Relaxed structures: Hf6TiN7

The amount of Se in Hf6TiN7 was varied, by putting it in place of one N atom (site 1 of 4) in cells of 42 and 14 atoms. In each cell the atoms and the lattice relaxed.

Se substituting for N (site 1 of 4) in Hf6TiN7 (R-3m), 4.76% Se, relaxed in r2SCAN:
42
Lattice="-0.0005 5.5643 0.0003 -4.8197 2.7826 0.0007 -1.6085 0.9287 18.3066" pbc="T T T"
Ti -1.881 2.626 0.128
Ti -4.821 3.099 0.128
Ti -2.937 5.405 0.126
N -1.577 4.62 1.345
N -4.821 4.672 1.345
N -3.244 7.403 1.345
Hf -4.819 6.492 2.52
Hf -3.212 3.71 2.652
Hf -1.607 6.491 2.652
N -1.596 2.787 3.915
N -3.226 5.572 3.917
N -4.819 8.335 3.916
Hf -4.822 4.644 5.224
Hf -1.601 4.634 5.22
Hf -3.22 7.418 5.224
N -1.607 0.928 6.529
N -3.214 3.71 6.529
N -4.822 6.493 6.535
Hf -1.606 2.783 7.828
Hf -3.216 5.566 7.827
Hf -4.82 8.346 7.828
N -4.821 4.64 9.129
N -1.606 4.637 9.13
N -3.216 7.419 9.129
Hf -1.607 0.931 10.426
Hf -3.217 3.709 10.427
Hf -4.819 6.492 10.442
N -1.609 2.788 11.731
N -3.208 5.562 11.73
N -4.826 8.346 11.731
Hf -3.212 1.857 13.034
Hf -4.821 4.635 13.034
Hf -1.61 4.639 13.081
N -3.164 3.741 14.345
N -1.609 6.434 14.345
N -4.871 6.522 14.344
Hf -1.61 2.611 15.618
Hf -4.673 2.871 15.618
Hf -3.365 5.652 15.62
N -4.822 4.639 17.069
N -3.217 7.421 17.069
Se -1.608 4.638 17.216

Se substituting for N (site 1 of 4) in Hf6TiN7 (R-3m), 4.76% Se, relaxed in PBEsol:
42
Lattice="-0.0008 5.531 0.0003 -4.7912 2.7662 0.0006 -1.5988 0.9231 18.1978" pbc="T T T"
Ti -1.872 2.608 0.119
Ti -4.792 3.083 0.119
Ti -2.92 5.373 0.12
N -1.561 4.588 1.319
N -4.792 4.652 1.318
N -3.232 7.354 1.318
Hf -4.791 6.453 2.514
Hf -1.596 0.921 2.625
Hf -3.194 3.688 2.625
N -1.591 2.769 3.888
N -3.202 5.536 3.889
N -4.791 8.29 3.888
Hf -4.793 4.615 5.189
Hf -1.593 4.607 5.184
Hf -3.2 7.374 5.189
N -1.597 0.923 6.486
N -3.195 3.687 6.486
N -4.793 6.454 6.493
Hf -1.597 2.767 7.779
Hf -3.196 5.532 7.779
Hf -4.793 8.296 7.78
N -4.793 4.612 9.076
N -1.597 4.609 9.076
N -3.197 7.375 9.076
Hf -1.598 0.924 10.367
Hf -3.196 3.688 10.368
Hf -4.793 6.454 10.38
N -1.599 2.77 11.665
N -3.191 5.53 11.665
N -4.796 8.297 11.666
Hf -3.193 1.846 12.959
Hf -4.793 4.608 12.96
Hf -1.6 4.611 13.002
N -3.153 3.714 14.268
N -1.6 6.404 14.268
N -4.835 6.479 14.267
Hf -1.6 2.613 15.536
Hf -4.66 2.845 15.537
Hf -3.33 5.61 15.539
N -3.197 1.846 16.975
N -4.794 4.612 16.975
Se -1.598 4.61 17.144

Se substituting for N (site 1 of 4) in Hf6TiN7 (R-3m), 14.3% Se, relaxed in r2SCAN:
14
Lattice="-1.6119 2.7919 0 1.6119 2.7919 0 -1.6119 -0.9306 -19.2002" pbc="T T T"
Ti 0 1.861 -18.522
N -1.612 0.931 -17.493
Hf -1.612 2.792 -16.23
N 0 1.861 -14.883
Hf -1.612 0.931 -13.585
N -1.612 2.792 -12.303
Hf 0 1.861 -10.995
N -1.612 0.931 -9.694
Hf -1.612 2.792 -8.416
N 0 1.861 -7.095
Hf 0 3.723 -5.762
N -1.612 2.792 -4.527
Hf 0 1.861 -3.249
Se 0 3.723 -1.248

Se substituting for N (site 1 of 4) in Hf6TiN7 (R-3m), 14.3% Se, relaxed in PBEsol:
14
Lattice="-1.6 2.7714 0 1.6 2.7714 0 -1.6 -0.9238 -19.1275" pbc="T T T"
Ti 0 1.848 -18.451
N -1.6 0.924 -17.436
Hf -1.6 2.771 -16.161
N 0 1.848 -14.83
Hf -1.6 0.924 -13.537
N -1.6 2.771 -12.256
Hf 0 1.848 -10.955
N -1.6 0.924 -9.66
Hf -1.6 2.771 -8.38
N 0 1.848 -7.071
Hf 0 3.695 -5.746
N -1.6 2.771 -4.496
Hf 0 1.848 -3.241
Se 0 3.695 -1.234
